Relaxed structures: Cs2Te5

In Cs2Te5, every Cs atom was replaced by K or Rb. Each began in the structure of Cs2Te5, and the atoms and the lattice relaxed within its symmetry.

Cs2Te5 (C2/m), relaxed in vdW-DF3-opt2 (Quantum ESPRESSO):
{"group": "C2/m", "cell": {"a": 11.977, "b": 9.346, "c": 5.82, "beta": 118.87}, "sites": [["Cs", "4i", 0.1796, 0.5, 0.3615], ["Te", "2a", 0, 0, 0], ["Te", "8j", 0.0953, 0.2347, 0.7691]]}

K2Te5 (C2/m), relaxed in vdW-DF3-opt2 (Quantum ESPRESSO):
{"group": "C2/m", "cell": {"a": 11.005, "b": 8.866, "c": 5.819, "beta": 116.92}, "sites": [["K", "4i", 0.1897, 0.5, 0.3594], ["Te", "2a", 0, 0, 0], ["Te", "8j", 0.0977, 0.2521, 0.7677]]}

K2Te5 (C2/m), relaxed in LDA (Quantum ESPRESSO):
{"group": "C2/m", "cell": {"a": 10.771, "b": 8.676, "c": 5.744, "beta": 117.37}, "sites": [["K", "4i", 0.1884, 0.5, 0.3587], ["Te", "2a", 0, 0, 0], ["Te", "8j", 0.1005, 0.2529, 0.7739]]}

Rb2Te5 (C2/m), relaxed in LDA (Quantum ESPRESSO):
{"group": "C2/m", "cell": {"a": 11.17, "b": 8.881, "c": 5.739, "beta": 118.27}, "sites": [["Rb", "4i", 0.1841, 0.5, 0.36], ["Te", "2a", 0, 0, 0], ["Te", "8j", 0.1001, 0.2456, 0.7759]]}

Rb2Te5 (C2/m), held on the lattice of Cs2Te5, relaxed in r2SCAN (VASP):
{"group": "C2/m", "cell": {"a": 12.299, "b": 9.591, "c": 5.85, "beta": 117.52}, "sites": [["Rb", "4i", 0.1829, 0.5, 0.3567], ["Te", "2a", 0, 0, 0], ["Te", "8j", 0.0888, 0.2302, 0.7568]]}

Rb2Te5 (C2/m), held on the lattice of Cs2Te5, relaxed in PBEsol (VASP):
{"group": "C2/m", "cell": {"a": 11.861, "b": 9.43, "c": 5.769, "beta": 119.1}, "sites": [["Rb", "4i", 0.1813, 0.5, 0.0051], ["Te", "2a", 0, 0, 0], ["Te", "8j", 0.096, 0.2326, 0.4203]]}

Rb2Te5 (C2/m), held on the lattice of Cs2Te5, relaxed in LDA (Quantum ESPRESSO):
{"group": "C2/m", "cell": {"a": 11.651, "b": 9.207, "c": 5.705, "beta": 119.22}, "sites": [["Rb", "4i", 0.1812, 0.5, 0.3568], ["Te", "2a", 0, 0, 0], ["Te", "8j", 0.0991, 0.2377, 0.7769]]}
